Li2ZrSO6 (R3)

Li2ZrSO6 was derived from Li2ZrTeO6 (R3) by replacing Te by S.

How was it computed?
We optimised the atoms and lattice with plane-wave r2SCAN in VASP, keeping the symmetry. We then ran the hybrid HSE06@PBE (GPAW) on the result. For comparison we relaxed it with PBEsol (Quantum ESPRESSO).

Computing times, on virtual CPUs of a shared Intel Xeon server
Method | k-points | One run
r2SCAN (VASP) | 6×6×6 | not given
PBEsol (Quantum ESPRESSO) | 6×6×6 | 3 min on 2 CPUs
TPSS (VASP) | 6×6×6 | not given
HSE06@PBE (GPAW) | 3×3×3 | not given
One run is the wall time to compute the 10-atom cell from scratch, at fixed geometry with those k-points, plus any analysis of its bands, orbitals and charges, which differs between methods.

The formation energy's elemental references include the S8 molecule.

Where are the atoms?
data_Li2ZrSO6
_symmetry_space_group_name_H-M 'R3'
_symmetry_Int_Tables_number 146
_cell_length_a 4.943
_cell_length_b 4.943
_cell_length_c 13.006
_cell_angle_alpha 90
_cell_angle_beta 90
_cell_angle_gamma 120
loop_
_atom_site_label
_atom_site_fract_x
_atom_site_fract_y
_atom_site_fract_z
Li1 0 0 0.7255
Li2 0 0 0.2137
O1 0.077 0.3699 0.1017
O2 0.0481 0.6377 0.2502
Zr1 0 0 0.999
S1 0 0 0.5042

Li has 6 O at 1.98 to 2.28 Å; Zr has 6 O at 2.03 to 2.14 Å; S has 6 O at 1.65 to 1.69 Å.

What does the calculation predict?
Property | Method and value
Band gap (eV) | r2SCAN gives 3.43, HSE06@PBE gives 4.89, PBEsol gives 2.97
Formation energy (eV/atom) | r2SCAN gives −2.147, PBEsol gives −2.040
Volume per atom (Å³) | r2SCAN gives 9.17, PBEsol gives 9.14
Harmonic-mean electron mass (m_e) | r2SCAN gives 0.905

In r2SCAN the gap is indirect; the valence edge is mainly O p; the conduction edge is mainly Zr d and O p.

What is known of its stability?
At 0 K, the machine-learned potential PET-OMat-S+D3(BJ) finds no imaginary vibration in a supercell of 80 atoms.